Relaxed structures: MgSb2

Films of MgSb2 were cut with (001), (010), (100) or (110) faces. Each has the bulk's composition, and bare surfaces. The in-plane lattice was held at the bulk's, and all atoms relaxed.

The (001) surface of MgSb2 (P21/m), 8.4 Å film, relaxed in PBEsol (VASP):
6
Lattice="4.0325 0 0 0 4.5794 0 0 0 20.2994" pbc="T T F"
Sb 3.024 1.43 6.83
Mg 3.024 3.741 8.555
Sb 1.008 1.453 8.946
Sb 3.024 2.677 11.353
Mg 1.008 0.389 11.744
Sb 1.008 2.7 13.469

The (100) surface of MgSb2 (P21/m), 9.1 Å film, relaxed in PBEsol (VASP):
12
Lattice="4.0325 0 0 0 8.4425 0 0 0 20.9117" pbc="T T F"
Sb 3.024 3.158 6.341
Sb 1.008 1.084 6.969
Mg 3.024 5.576 7.885
Mg 1.008 3.211 8.881
Sb 3.024 8.333 9.046
Sb 1.008 6.092 9.875
Sb 3.024 3.081 11.037
Sb 1.008 0.84 11.866
Mg 3.024 5.962 12.031
Mg 1.008 3.597 13.027
Sb 3.024 8.09 13.943
Sb 1.008 6.015 14.571
